Magnetic moments of Ni3PF12 (Im-3m)

The starting structure is that of Cu3PF12 (Im-3m), with Cu replaced by Ni.

VASP relaxed the atoms and the lattice in PBE+U, with PBE PAW potentials (F, P, Ni_pv), a 520 eV cutoff, Gaussian smearing of 0.05 eV, U = 6.2 eV on Ni d and 4×4×4 k-points along the computed cell's own vectors. r2SCAN was run once at that geometry, with no U, from the same starting spins. The spins are collinear and spin–orbit coupling is left out, so no moment has an orbital part. An atom's moment is the part within a sphere round it, so the atoms' moments needn't add up to the cell's. In a test, such moments on V to Ni lay typically 0.2 to 0.4 μB from measured ordered moments. In a test, a search of spin orders like the one below ended with antiparallel spins for three in four known antiferromagnets, and with parallel ones for seven in eight ferromagnets.

Computing times, on virtual CPUs of a shared server
Method | k-points | Work | Runs | Total CPU time
PBE+U (VASP) | 4×4×4 | 1 cell of 16 atoms, relaxed | 8 | 4.6 h
r2SCAN (VASP) | 4×4×4 | 1 cell of 16 atoms, fixed geometry | 1 | 21 min
A total includes any relaxation, mostly from another method's geometry, and further runs for band edges, spin states, other properties or references, whose cells and meshes can differ.

A machine-learned potential finds that the relaxed structure, once disturbed, distorts and gains about 20 meV per atom or more. In a metal, r2SCAN tends to overstate moments. The PBE+U formation energy is against the pure elements, each relaxed by the same method but with no U on Ni. It includes the fitted corrections of Wang et al. (2021) that the Materials Project uses: −0.462 eV for each F and −2.541 eV for each Ni. In a test on known compounds, such values lay typically 0.05 eV per atom from measured enthalpies, and over 0.18 in one case of ten. It doesn't show whether the crystal is stable against other compounds.

The crystal is cubic, Im-3m (No. 229), with a = 7.627 Å. These and the sites are of the conventional cell, and the computed one has 16 atoms.

Element | Site | Position | Spin moment in PBE+U (μB) | Spin moment in r2SCAN (μB)
F | 12d | 0, 1/4, 1/2 | −0.05 | 0.00
F | 12e | 0, 0, 0.2137 | 0.01 | 0.02
P | 2a | 0, 0, 0 | 0.02 | 0.02
Ni | 6b | 0, 0, 1/2 | 1.72 | 1.59

Property | Method and value
Net spin moment of the 16-atom cell | PBE+U gives 5.00 μB, r2SCAN gives 5.00 μB
Formation energy | PBE+U gives −2.378 eV/atom
Volume | PBE+U gives 13.87 Å³ per atom

In PBE+U the state given has parallel spins, and no gap or one of under 0.1 eV. Its spins started with sizes of 1 μB on Ni. The crystal was first relaxed from a start with parallel spins, and one other pattern of signs was then tried at that geometry. The first state is the one given. The other had antiparallel spins that don't cancel, with a net moment of 1.00 μB for this cell, and lay 153 meV per atom of Ni above it. An order that wasn't tried may lie lower. The relaxation kept the symmetry of the atoms and their starting spins. Any distortions of under 0.02 Å were then averaged out.